Relaxed structures: OsSbS

A uniaxial stress strained OsSbS along [100]. Positive strain is tensile. Indices refer to the conventional cell of the ordered crystal (P21/c). The atoms and the rest of the lattice relaxed, so that the only stress is the imposed one.

OsSbS (P21/c), +1.5% uniaxial strain along [100], relaxed in PBEsol (VASP):
{"group": "P2_1/c", "cell": {"a": 6.305, "b": 6.113, "c": 6.223, "beta": 112.18}, "sites": [["Os", "4e", 0.2969, 0.5147, 0.8017], ["S", "4e", 0.3549, 0.6331, 0.181], ["Sb", "4e", 0.1469, 0.1303, 0.8699]]}

OsSbS (P21/c), +3% uniaxial strain along [100], relaxed in PBEsol (VASP):
{"group": "P2_1/c", "cell": {"a": 6.398, "b": 6.094, "c": 6.227, "beta": 112.73}, "sites": [["Os", "4e", 0.2976, 0.5147, 0.801], ["S", "4e", 0.3569, 0.6325, 0.1814], ["Sb", "4e", 0.1452, 0.1299, 0.8677]]}

OsSbS (P21/c), +4.5% uniaxial strain along [100], relaxed in PBEsol (VASP):
{"group": "P2_1/c", "cell": {"a": 6.491, "b": 6.075, "c": 6.23, "beta": 113.26}, "sites": [["Os", "4e", 0.2984, 0.5148, 0.8003], ["S", "4e", 0.359, 0.6319, 0.1818], ["Sb", "4e", 0.1435, 0.1296, 0.8657]]}

OsSbS (P21/c), +4.5% uniaxial strain along [100], other dimensions held, relaxed in PBEsol (VASP):
{"group": "P2_1/c", "cell": {"a": 6.491, "b": 6.133, "c": 6.258, "beta": 112.49}, "sites": [["Os", "4e", 0.2984, 0.5144, 0.8009], ["S", "4e", 0.3591, 0.6325, 0.1811], ["Sb", "4e", 0.1441, 0.1299, 0.8677]]}
